Crystal record: PdAu2Ag9In3 (Cm)

PdAu2Ag9In3 was built from AuAg3In (R3m; itself made from Ag4In by substitution) by replacing 33.3% of the Au by Pd in an ordered pattern.

Method
VASP relaxed the cell in r2SCAN, with PBE PAW potentials (Pd, Ag, In_d, Au), a 450 eV cutoff, Gaussian smearing of 0.1 eV. A copy was also relaxed with PBEsol (VASP) and the machine-learned potential MACE-MPA-0.

Computing times, on virtual CPUs of a shared Intel Xeon server
Method | k-points | One run
r2SCAN (VASP) | 7×7×3 | 3.6 min on 8 CPUs
PBEsol (VASP) | 7×7×3 | 3.5 min on 4 CPUs
LAK (VASP) | 7×7×3 | 6.3 min on 8 CPUs
MACE-MPA-0 | n/a | under 1 s on 1 CPU
One run is the wall time to compute the 15-atom cell from scratch, at fixed geometry with those k-points, plus any analysis of its bands, orbitals and charges, which differs between methods.

The density of states is a broadened average over interpolated bands, and can be 20% or more from the value at the Fermi level itself.

Properties
Property | Method and value
Formation energy (eV/atom) | r2SCAN gives −0.023, PBEsol gives −0.014, MACE-MPA-0 gives −0.019
Volume per atom (Å³) | r2SCAN gives 18.32, PBEsol gives 17.65, MACE-MPA-0 gives 19.05
Bulk modulus (GPa) | MACE-MPA-0 gives 75
Density of states within 0.4 eV of E_F (states/eV per atom) | r2SCAN gives 0.29, PBEsol gives 0.30

It has no band gap in r2SCAN.

Stability
At 0 K, MACE-MPA-0 finds no imaginary vibration in a supercell of 60 atoms.

Structure
The crystal is monoclinic (Cm). Its primitive cell in fractional coordinates:
a, b, c = 5.209, 5.197, 11.835 Å; α, β, γ = 98.23°, 85.9°, 119.93°
Ag 0.3333 0.8726 0.5993
Ag 0.6599 0.5271 0.5992
Ag 0.0068 0.2005 0.5992
Ag 0.9993 0.8005 0.4033
Ag 0.3333 0.4692 0.403
Ag 0.6674 0.1345 0.4033
Ag 0.9997 0.4024 0.2067
Ag 0.3333 0.0688 0.2067
Ag 0.6669 0.736 0.2067
In 0.0017 0.9996 0.9954
In 0.3333 0.6633 0.9948
In 0.6649 0.3312 0.9954
Pd 0.3333 0.2672 0.8039
Au 0.6671 0.9304 0.7916
Au 0.9996 0.5967 0.7916